Relaxed structures: In3Ga3AlSb7

In In3Ga3AlSb7, one In atom in 9 (site 2 of 3) was replaced by Cd or Sn. All runs used one cell of 42 atoms, in which the atoms and the lattice relaxed.

In3Ga3AlSb7 (Cm), relaxed in r2SCAN (our DFT code):
{"group": "Cm", "cell": {"a": 14.797, "b": 4.466, "c": 13.41, "beta": 95.77}, "sites": [["Al", "2a", 0.0018, 0, 0.9971], ["Ga", "2a", 0.1438, 0, 0.5737], ["Ga", "2a", 0.2129, 0.5, 0.8544], ["Ga", "2a", 0.3549, 0.5, 0.4318], ["In", "2a", 0.0709, 0.5, 0.2911], ["In", "2a", 0.2871, 0, 0.1376], ["In", "2a", 0.4282, 0, 0.7135], ["Sb", "2a", 0.0307, 0, 0.406], ["Sb", "2a", 0.1141, 0.5, 0.6771], ["Sb", "2a", 0.1743, 0, 0.9534], ["Sb", "2a", 0.2555, 0.5, 0.256], ["Sb", "2a", 0.3156, 0, 0.5299], ["Sb", "2a", 0.3889, 0.5, 0.8288], ["Sb", "2a", 0.4714, 0, 0.0996]]}

In3Ga3AlSb7 (Cm), relaxed in PBEsol (our DFT code):
{"group": "Cm", "cell": {"a": 14.762, "b": 4.444, "c": 13.371, "beta": 95.74}, "sites": [["Al", "2a", 0.0018, 0, 0.997], ["Ga", "2a", 0.1438, 0, 0.5737], ["Ga", "2a", 0.2129, 0.5, 0.8543], ["Ga", "2a", 0.3551, 0.5, 0.4317], ["In", "2a", 0.071, 0.5, 0.2908], ["In", "2a", 0.2869, 0, 0.1372], ["In", "2a", 0.4283, 0, 0.7131], ["Sb", "2a", 0.0309, 0, 0.4062], ["Sb", "2a", 0.1139, 0.5, 0.6773], ["Sb", "2a", 0.1745, 0, 0.9536], ["Sb", "2a", 0.2554, 0.5, 0.2562], ["Sb", "2a", 0.3157, 0, 0.5301], ["Sb", "2a", 0.3887, 0.5, 0.8288], ["Sb", "2a", 0.4711, 0, 0.1001]]}

In3Ga3AlSb7 (Cm), relaxed in BEEF-vdW (VASP):
{"group": "Cm", "cell": {"a": 15.107, "b": 4.548, "c": 13.689, "beta": 95.75}, "sites": [["Al", "2a", 0.0015, 0, 0.9968], ["Ga", "2a", 0.1441, 0, 0.5735], ["Ga", "2a", 0.2126, 0.5, 0.8548], ["Ga", "2a", 0.3551, 0.5, 0.4315], ["In", "2a", 0.0709, 0.5, 0.29], ["In", "2a", 0.2873, 0, 0.1371], ["In", "2a", 0.4283, 0, 0.7141], ["Sb", "2a", 0.031, 0, 0.4056], ["Sb", "2a", 0.114, 0.5, 0.6774], ["Sb", "2a", 0.1733, 0, 0.9541], ["Sb", "2a", 0.2555, 0.5, 0.256], ["Sb", "2a", 0.3161, 0, 0.5305], ["Sb", "2a", 0.3889, 0.5, 0.8299], ["Sb", "2a", 0.4712, 0, 0.0986]]}

In3Ga3AlSb7 (Cm), relaxed in r2SCAN+rVV10 (our DFT code):
{"group": "Cm", "cell": {"a": 14.729, "b": 4.445, "c": 13.348, "beta": 95.77}, "sites": [["Al", "2a", 0.0018, 0, 0.9972], ["Ga", "2a", 0.1437, 0, 0.5738], ["Ga", "2a", 0.213, 0.5, 0.8543], ["Ga", "2a", 0.3548, 0.5, 0.4319], ["In", "2a", 0.0709, 0.5, 0.2913], ["In", "2a", 0.287, 0, 0.1373], ["In", "2a", 0.4282, 0, 0.7133], ["Sb", "2a", 0.0307, 0, 0.4062], ["Sb", "2a", 0.1141, 0.5, 0.677], ["Sb", "2a", 0.1744, 0, 0.9532], ["Sb", "2a", 0.2555, 0.5, 0.256], ["Sb", "2a", 0.3155, 0, 0.5298], ["Sb", "2a", 0.3889, 0.5, 0.8288], ["Sb", "2a", 0.4715, 0, 0.0999]]}

In3Ga3AlSb7 (Cm), relaxed in HSE06 (our DFT code):
{"group": "Cm", "cell": {"a": 14.801, "b": 4.46, "c": 13.426, "beta": 95.87}, "sites": [["Al", "2a", 0.0017, 0, 0.9972], ["Ga", "2a", 0.1438, 0, 0.5735], ["Ga", "2a", 0.2129, 0.5, 0.8546], ["Ga", "2a", 0.3551, 0.5, 0.4317], ["In", "2a", 0.0709, 0.5, 0.2905], ["In", "2a", 0.2871, 0, 0.1378], ["In", "2a", 0.4282, 0, 0.7138], ["Sb", "2a", 0.031, 0, 0.4053], ["Sb", "2a", 0.1137, 0.5, 0.6771], ["Sb", "2a", 0.1743, 0, 0.954], ["Sb", "2a", 0.2553, 0.5, 0.2558], ["Sb", "2a", 0.3159, 0, 0.5302], ["Sb", "2a", 0.3891, 0.5, 0.8288], ["Sb", "2a", 0.471, 0, 0.0996]]}

Cd substituting for In (site 2 of 3) in In3Ga3AlSb7 (Cm), 1 in 9, relaxed in r2SCAN (our DFT code):
42
Lattice="7.3976 6.6701 -0.0096 -7.3976 6.6701 0.0096 -1.3623 0 13.3683" pbc="T T T"
Al -0.046 4.462 0.024
Al 7.354 6.67 0.034
Al -0.046 8.878 0.024
Sb -2.657 4.432 0.624
Sb 4.753 6.67 0.61
Sb -2.657 8.908 0.624
Ga 4.055 4.47 1.946
Ga -3.346 6.67 1.941
Ga 4.055 8.87 1.946
Sb 1.408 4.449 2.273
Sb -5.98 6.67 2.288
Sb 1.408 8.891 2.273
In 0.672 2.225 3.821
In 0.678 6.67 3.827
In 0.672 11.115 3.821
Sb -2.127 2.229 4.326
Sb -2.123 6.67 4.312
Sb -2.127 11.111 4.326
Ga -2.698 4.453 5.712
Ga 4.698 6.67 5.701
Ga -2.698 8.888 5.712
Sb -5.306 4.453 6.277
Sb 2.093 6.67 6.276
Sb -5.306 8.888 6.277
Ga 1.396 4.437 7.6
Ga -6.029 6.67 7.6
Ga 1.396 8.903 7.6
Sb -1.247 4.459 7.944
Sb 6.132 6.67 7.944
Sb -1.247 8.882 7.944
In -2.038 2.24 9.48
In -2.01 6.67 9.514
In -2.038 11.1 9.48
Sb 2.6 4.494 9.94
Sb -4.796 6.67 9.942
Sb 2.6 8.846 9.94
In -5.425 4.418 11.52
In -5.425 8.922 11.52
Cd 1.961 6.67 11.582
Sb -0.806 2.226 12.031
Sb -0.789 6.67 12.041
Sb -0.806 11.114 12.031

Cd substituting for In (site 2 of 3) in In3Ga3AlSb7 (Cm), 1 in 9, relaxed in PBEsol (our DFT code):
42
Lattice="7.362 6.6418 -0.0064 -7.362 6.6418 0.0064 -1.3501 0 13.2924" pbc="T T T"
Al -0.046 4.444 0.019
Al 7.319 6.642 0.034
Al -0.046 8.84 0.019
Sb -2.646 4.412 0.619
Sb 4.724 6.642 0.601
Sb -2.646 8.871 0.619
Ga 4.036 4.452 1.936
Ga -3.328 6.642 1.928
Ga 4.036 8.832 1.936
Sb 1.402 4.43 2.262
Sb -5.951 6.642 2.275
Sb 1.402 8.853 2.262
In 0.668 2.216 3.802
In 0.675 6.642 3.807
In 0.668 11.067 3.802
Sb -2.114 2.219 4.301
Sb -2.11 6.642 4.287
Sb -2.114 11.064 4.301
Ga -2.682 4.434 5.678
Ga 4.678 6.642 5.671
Ga -2.682 8.85 5.678
Sb -5.279 4.433 6.24
Sb 2.084 6.642 6.243
Sb -5.279 8.85 6.24
Ga 1.393 4.418 7.56
Ga -5.999 6.642 7.554
Ga 1.393 8.865 7.56
Sb -1.24 4.441 7.901
Sb 6.102 6.642 7.906
Sb -1.24 8.843 7.901
In -2.027 2.232 9.425
In -2.027 11.052 9.425
In -1.999 6.642 9.459
Sb 2.59 4.485 9.894
Sb -4.768 6.642 9.887
Sb 2.59 8.798 9.894
In -5.39 4.398 11.452
Cd 1.961 6.642 11.52
In -5.39 8.886 11.452
Sb -0.793 2.216 11.957
Sb -0.767 6.642 11.965
Sb -0.793 11.067 11.957

Cd substituting for In (site 2 of 3) in In3Ga3AlSb7 (Cm), 1 in 9, relaxed in BEEF-vdW (VASP):
42
Lattice="7.5523 6.7879 -0.0105 -7.5523 6.7879 0.0105 -1.3919 0 13.6574" pbc="T T T"
Al -0.047 4.54 0.029
Al 7.512 6.788 0.042
Al -0.047 9.036 0.029
Sb -2.698 4.509 0.631
Sb 4.87 6.788 0.622
Sb -2.698 9.067 0.631
Ga 4.143 4.546 1.987
Ga -3.413 6.788 1.973
Ga 4.143 9.029 1.987
Sb 1.436 4.527 2.308
Sb -6.106 6.788 2.326
Sb 1.436 9.049 2.308
In 0.684 2.266 3.893
In 0.689 6.788 3.894
In 0.684 11.31 3.893
Sb -2.169 2.269 4.419
Sb -2.167 6.788 4.398
Sb -2.169 11.307 4.419
Ga -2.752 4.534 5.839
Ga 4.799 6.788 5.828
Ga -2.752 9.042 5.839
Sb -5.419 4.531 6.402
Sb 2.134 6.788 6.396
Sb -5.419 9.045 6.402
Ga 1.42 4.518 7.757
Ga -6.155 6.788 7.762
Ga 1.42 9.058 7.757
Sb -1.278 4.543 8.124
Sb 6.26 6.788 8.122
Sb -1.278 9.033 8.124
In -2.082 2.28 9.698
In -2.058 6.788 9.744
In -2.082 11.296 9.698
Sb 2.653 4.576 10.144
Sb 2.653 9 10.144
Sb -4.9 6.788 10.155
In -5.549 4.493 11.782
In -5.549 9.083 11.782
Cd 1.996 6.788 11.852
Sb -0.83 2.265 12.306
Sb -0.807 6.788 12.32
Sb -0.83 11.311 12.306

Cd substituting for In (site 2 of 3) in In3Ga3AlSb7 (Cm), 1 in 9, relaxed in r2SCAN+rVV10 (our DFT code):
42
Lattice="7.3627 6.6374 -0.0095 -7.3627 6.6374 0.0095 -1.3558 0 13.3064" pbc="T T T"
Al -0.047 4.44 0.022
Al 7.319 6.637 0.032
Al -0.047 8.835 0.022
Sb -2.645 4.409 0.623
Sb 4.729 6.637 0.609
Sb -2.645 8.865 0.623
Ga 4.034 4.448 1.939
Ga -3.33 6.637 1.932
Ga 4.034 8.827 1.939
Sb 1.401 4.427 2.263
Sb -5.952 6.637 2.278
Sb 1.401 8.848 2.263
In 0.667 2.214 3.806
In 0.674 6.637 3.812
In 0.667 11.061 3.806
Sb -2.118 2.218 4.307
Sb -2.114 6.637 4.292
Sb -2.118 11.057 4.307
Ga -2.685 4.431 5.685
Ga 4.677 6.637 5.674
Ga -2.685 8.844 5.685
Sb -5.28 4.431 6.249
Sb 2.085 6.637 6.249
Sb -5.28 8.844 6.249
Ga 1.391 4.415 7.564
Ga -6 6.637 7.564
Ga 1.391 8.86 7.564
Sb -1.239 4.437 7.904
Sb 6.105 6.637 7.906
Sb -1.239 8.838 7.904
In -2.029 2.229 9.433
In -2.029 11.046 9.433
In -2.001 6.637 9.466
Sb 2.586 4.476 9.896
Sb -4.773 6.637 9.897
Sb 2.586 8.799 9.896
In -5.398 4.395 11.469
Cd 1.953 6.637 11.533
In -5.398 8.88 11.469
Sb -0.803 2.215 11.971
Sb -0.784 6.637 11.981
Sb -0.803 11.06 11.971

Cd substituting for In (site 2 of 3) in In3Ga3AlSb7 (Cm), 1 in 9, relaxed in HSE06 (our DFT code):
42
Lattice="7.402 6.6502 -0.0158 -7.402 6.6502 0.0158 -1.3743 0 13.4112" pbc="T T T"
Al -0.048 4.449 0.028
Al 7.359 6.65 0.032
Al -0.048 8.852 0.028
Sb -2.658 4.418 0.621
Sb 4.759 6.65 0.603
Sb -2.658 8.883 0.621
Ga 4.057 4.458 1.95
Ga -3.349 6.65 1.949
Ga 4.057 8.843 1.95
Sb 1.406 4.436 2.278
Sb -5.987 6.65 2.298
Sb 1.406 8.865 2.278
In 0.668 2.219 3.83
In 0.673 6.65 3.835
In 0.668 11.082 3.83
Sb -2.125 2.222 4.34
Sb -2.122 6.65 4.324
Sb -2.125 11.078 4.34
Ga -2.705 4.439 5.735
Ga 4.694 6.65 5.717
Ga -2.705 8.861 5.735
Sb -5.319 4.44 6.293
Sb 2.084 6.65 6.285
Sb -5.319 8.861 6.293
Ga 1.386 4.424 7.623
Ga -6.042 6.65 7.631
Ga 1.386 8.877 7.623
Sb -1.259 4.448 7.974
Sb 6.127 6.65 7.967
Sb -1.259 8.853 7.974
In -2.044 2.234 9.522
In -2.044 11.067 9.522
In -2.022 6.65 9.559
Sb 2.6 4.477 9.961
Sb -4.805 6.65 9.977
Sb 2.6 8.823 9.961
In -5.44 4.403 11.564
Cd 1.952 6.65 11.616
In -5.44 8.897 11.564
Sb -0.813 2.22 12.07
Sb -0.801 6.65 12.082
Sb -0.813 11.081 12.07

Sn substituting for In (site 2 of 3) in In3Ga3AlSb7 (Cm), 1 in 9, relaxed in r2SCAN (our DFT code) (doubtful: the k-mesh, or the interpolation on it, may be too coarse):
42
Lattice="7.415 6.7322 -0.0018 -7.415 6.7322 0.0018 -1.3514 0 13.3782" pbc="T T T"
Al 7.4 6.732 0.034
Al -0.013 4.472 0.055
Al -0.013 8.992 0.055
Sb -2.632 4.502 0.628
Sb -2.632 8.963 0.628
Sb 4.778 6.732 0.651
Ga 4.06 4.463 1.944
Ga 4.06 9.001 1.944
Ga -3.357 6.732 1.956
Sb 1.419 4.486 2.301
Sb -6.006 6.732 2.298
Sb 1.419 8.979 2.301
In 0.679 2.242 3.84
In 0.67 6.732 3.83
In 0.679 11.222 3.84
Sb -2.127 2.24 4.318
Sb -2.132 6.732 4.329
Sb -2.127 11.224 4.318
Ga -2.717 4.484 5.689
Ga 4.702 6.732 5.686
Ga -2.717 8.981 5.689
Sb -5.319 4.486 6.302
Sb 2.096 6.732 6.282
Sb -5.319 8.978 6.302
Ga 1.361 4.499 7.578
Ga -6.024 6.732 7.601
Ga 1.361 8.966 7.578
Sb -1.276 4.477 7.943
Sb 6.158 6.732 7.93
Sb -1.276 8.987 7.943
In -1.99 2.227 9.48
In -2.007 6.732 9.451
In -1.99 11.237 9.48
Sb 2.621 4.46 9.94
Sb 2.621 9.004 9.94
Sb -4.786 6.732 9.956
Sn 1.998 6.732 11.528
In -5.424 4.507 11.563
In -5.424 8.957 11.563
Sb -0.794 2.242 12.048
Sb -0.816 6.732 12.046
Sb -0.794 11.223 12.048

Sn substituting for In (site 2 of 3) in In3Ga3AlSb7 (Cm), 1 in 9, relaxed in PBEsol (our DFT code) (doubtful: the k-mesh, or the interpolation on it, may be too coarse):
42
Lattice="7.3801 6.7081 0.0021 -7.3801 6.7081 -0.0021 -1.338 0 13.3037" pbc="T T T"
Al 7.366 6.708 0.035
Al -0.011 4.456 0.052
Al -0.011 8.96 0.052
Sb -2.621 4.488 0.625
Sb -2.621 8.928 0.625
Sb 4.752 6.708 0.651
Ga 4.042 4.446 1.933
Ga -3.343 6.708 1.943
Ga 4.042 8.97 1.933
Sb 1.413 4.469 2.295
Sb -5.979 6.708 2.288
Sb 1.413 8.947 2.295
In 0.678 2.235 3.824
In 0.668 6.708 3.81
In 0.678 11.182 3.824
Sb -2.113 2.231 4.291
Sb -2.12 6.708 4.304
Sb -2.113 11.185 4.291
Ga -2.701 4.467 5.652
Ga 4.683 6.708 5.653
Ga -2.701 8.949 5.652
Sb 2.088 6.708 6.249
Sb -5.291 4.469 6.268
Sb -5.291 8.947 6.268
Ga 1.356 4.484 7.538
Ga 1.356 8.932 7.538
Ga -5.989 6.708 7.558
Sb -1.271 4.459 7.898
Sb 6.133 6.708 7.887
Sb -1.271 8.957 7.898
In -1.976 2.216 9.425
In -1.991 6.708 9.394
In -1.976 11.2 9.425
Sb 2.615 4.44 9.888
Sb -4.755 6.708 9.903
Sb 2.615 8.976 9.888
In -5.39 4.491 11.5
Sn 1.998 6.708 11.465
In -5.39 8.925 11.5
Sb -0.783 2.234 11.977
Sb -0.805 6.708 11.974
Sb -0.783 11.182 11.977

Sn substituting for In (site 2 of 3) in In3Ga3AlSb7 (Cm), 1 in 9, relaxed in BEEF-vdW (VASP) (doubtful: the k-mesh, or the interpolation on it, may be too coarse):
42
Lattice="7.5519 6.8602 0.0006 -7.5519 6.8602 -0.0006 -1.372 0 13.6158" pbc="T T T"
Al 7.544 6.86 0.033
Al -0.006 4.558 0.057
Al -0.006 9.162 0.057
Sb -2.663 4.589 0.633
Sb 4.883 6.86 0.65
Sb -2.663 9.131 0.633
Ga 4.143 4.549 1.971
Ga -3.413 6.86 1.986
Ga 4.143 9.171 1.971
Sb 1.448 4.57 2.331
Sb -6.118 6.86 2.325
Sb 1.448 9.15 2.331
In 0.698 2.285 3.899
In 0.683 6.86 3.883
In 0.698 11.436 3.899
Sb -2.161 2.282 4.391
Sb -2.171 6.86 4.407
Sb -2.161 11.438 4.391
Ga -2.773 4.566 5.791
Ga 4.789 6.86 5.787
Ga -2.773 9.154 5.791
Sb -5.424 4.568 6.412
Sb 2.129 6.86 6.384
Sb -5.424 9.152 6.412
Ga 1.374 4.592 7.711
Ga -6.133 6.86 7.739
Ga 1.374 9.129 7.711
Sb -1.311 4.561 8.095
Sb 6.271 6.86 8.08
Sb -1.311 9.159 8.095
In -2.044 6.86 9.633
In -2.023 2.264 9.661
In -2.023 11.456 9.661
Sb 2.668 4.547 10.118
Sb -4.875 6.86 10.141
Sb 2.668 9.174 10.118
Sn 2.04 6.86 11.73
In -5.521 4.589 11.772
In -5.521 9.131 11.772
Sb -0.805 2.286 12.279
Sb -0.821 6.86 12.276
Sb -0.805 11.435 12.279

Sn substituting for In (site 2 of 3) in In3Ga3AlSb7 (Cm), 1 in 9, relaxed in r2SCAN+rVV10 (our DFT code) (doubtful: the k-mesh, or the interpolation on it, may be too coarse):
42
Lattice="7.3796 6.7009 -0.001 -7.3796 6.7009 0.001 -1.3435 0 13.3138" pbc="T T T"
Al 7.364 6.701 0.033
Al -0.013 4.452 0.053
Al -0.013 8.95 0.053
Sb -2.621 4.481 0.628
Sb -2.621 8.921 0.628
Sb 4.754 6.701 0.653
Ga 4.04 4.442 1.936
Ga -3.342 6.701 1.947
Ga 4.04 8.959 1.936
Sb 1.413 4.465 2.292
Sb -5.977 6.701 2.288
Sb 1.413 8.937 2.292
In 0.676 2.232 3.826
In 0.667 6.701 3.815
In 0.676 11.17 3.826
Sb -2.117 2.23 4.297
Sb -2.123 6.701 4.308
Sb -2.117 11.172 4.297
Ga -2.703 4.463 5.659
Ga 4.681 6.701 5.656
Ga -2.703 8.939 5.659
Sb -5.291 4.465 6.274
Sb 2.088 6.701 6.255
Sb -5.291 8.936 6.274
Ga 1.356 4.478 7.542
Ga 1.356 8.924 7.542
Ga -5.993 6.701 7.564
Sb -1.269 4.456 7.901
Sb 6.131 6.701 7.888
Sb -1.269 8.946 7.901
In -1.98 2.216 9.431
In -1.996 6.701 9.402
In -1.98 11.186 9.431
Sb 2.609 4.438 9.892
Sb -4.762 6.701 9.908
Sb 2.609 8.963 9.892
In -5.395 4.486 11.51
Sn 1.991 6.701 11.475
In -5.395 8.916 11.51
Sb -0.791 2.232 11.987
Sb -0.814 6.701 11.984
Sb -0.791 11.17 11.987

Sn substituting for In (site 2 of 3) in In3Ga3AlSb7 (Cm), 1 in 9, relaxed in HSE06 (our DFT code):
42
Lattice="7.4172 6.7053 -0.0025 -7.4172 6.7053 0.0025 -1.353 0 13.3985" pbc="T T T"
Al 7.406 6.705 0.037
Al -0.019 4.457 0.053
Al -0.019 8.953 0.053
Sb -2.636 4.479 0.617
Sb -2.636 8.932 0.617
Sb 4.799 6.705 0.67
Ga 4.062 4.447 1.957
Ga -3.35 6.705 1.958
Ga 4.062 8.963 1.957
Sb 1.416 4.472 2.3
Sb -6 6.705 2.293
Sb 1.416 8.939 2.3
In 0.677 2.231 3.834
In 0.67 6.705 3.838
In 0.677 11.18 3.834
Sb -2.122 2.235 4.327
Sb -2.126 6.705 4.332
Sb -2.122 11.175 4.327
Ga -2.715 4.469 5.71
Ga 4.705 6.705 5.702
Ga -2.715 8.941 5.71
Sb -5.326 4.476 6.293
Sb 2.095 6.705 6.286
Sb -5.326 8.935 6.293
Ga 1.363 4.473 7.587
Ga -6.039 6.705 7.613
Ga 1.363 8.937 7.587
Sb -1.276 4.466 7.967
Sb 6.15 6.705 7.955
Sb -1.276 8.945 7.967
In -1.997 2.225 9.506
In -2.017 6.705 9.485
In -1.997 11.186 9.506
Sb 2.623 4.445 9.945
Sb 2.623 8.966 9.945
Sb -4.794 6.705 9.967
In -5.425 4.483 11.571
Sn 1.998 6.705 11.559
In -5.425 8.927 11.571
Sb -0.789 2.235 12.064
Sb -0.827 6.705 12.065
Sb -0.789 11.176 12.064
